NiAgRuCu2Al5 (Cm)

NiAgRuCu2Al5 was built from CoAg2Cu2Al5 (Cm; itself made from AlCu by substitution) by replacing Co by Ni, then replacing 50% of the Ag by Ru in an ordered pattern.

We optimised the atoms and lattice with plane-wave r2SCAN in our DFT code, keeping the symmetry. For comparison we relaxed it with the hybrid HSE06 (our DFT code) and the machine-learned potential PET-OMat-S.

Computing times, on virtual CPUs of a shared AMD EPYC server
Method | k-points | One run
r2SCAN (our DFT code) | 8×8×8 | 3.6 min on 1 CPU
r2SCAN (VASP) | 8×8×8 | not given
MS-PBEl (VASP) | 8×8×8 | not given
revTPSS (VASP) | 8×8×8 | not given
HSE06 (our DFT code) | 8×8×8 | 1.9 min on 12 CPUs
PET-OMat-S | n/a | under 1 s on 1 CPU
PBEsol+DMFT (w2dynamics) | 10×10×10 | not given
One run is the wall time to compute the 10-atom cell from scratch, at fixed geometry with those k-points, plus any analysis of its bands, orbitals and charges, which differs between methods. DMFT's k-points and times are for primitive cells, which can have fewer atoms, and one run covers its bands and all the iterations of its loop.

The properties listed below are for a state with no moment on Ni. HSE06 tends to make a metal's bands too wide and its moments too large, so a GGA is often nearer to measurement. The density of states is a broadened average over interpolated bands, and can be 20% or more from the value at the Fermi level itself.

data_NiAgRuCu2Al5
_symmetry_space_group_name_H-M 'Cm'
_symmetry_Int_Tables_number 8
_cell_length_a 12.369
_cell_length_b 3.99
_cell_length_c 6.786
_cell_angle_alpha 90
_cell_angle_beta 120.98
_cell_angle_gamma 90
loop_
_atom_site_label
_atom_site_fract_x
_atom_site_fract_y
_atom_site_fract_z
Al1 0.5105 0 0.614
Al2 0.1721 0 0.8676
Al3 0.8617 0 0.1397
Al4 0.361 0 0.7867
Al5 0.6211 0 0.1822
Ni1 0.7352 0 0.7295
Cu1 0.2699 0 0.2798
Cu2 0.8604 0 0.5147
Ru1 0.0016 0 0.9534
Ag1 0.1065 0 0.4323

At 0 K, PET-OMat-S finds it unstable, with imaginary vibration in a supercell of 80 atoms (down to 47i cm⁻¹).

Property | Method and value
Formation energy (eV/atom) | r2SCAN gives −0.297, HSE06 gives −0.334, PET-OMat-S gives −0.292
Volume per atom (Å³) | r2SCAN gives 14.35, HSE06 gives 14.51, PET-OMat-S gives 14.68
Bulk modulus (GPa) | PET-OMat-S gives 119
Density of states within 0.4 eV of E_F (states/eV per atom) | r2SCAN gives 0.33, HSE06 gives 0.27

It has no band gap in r2SCAN. It has none in HSE06 either. Dynamical mean-field theory (PBEsol+DMFT in w2dynamics; U = 8.5 eV and J = 0.93 eV on Ni d; U = 4.7 eV and J = 0.62 eV on Ru d) describes the paramagnet at 600 K. Such results depend on U and J. The paramagnet is a Fermi liquid. It has a mass enhancement of 1.1 and no large unscreened d moment.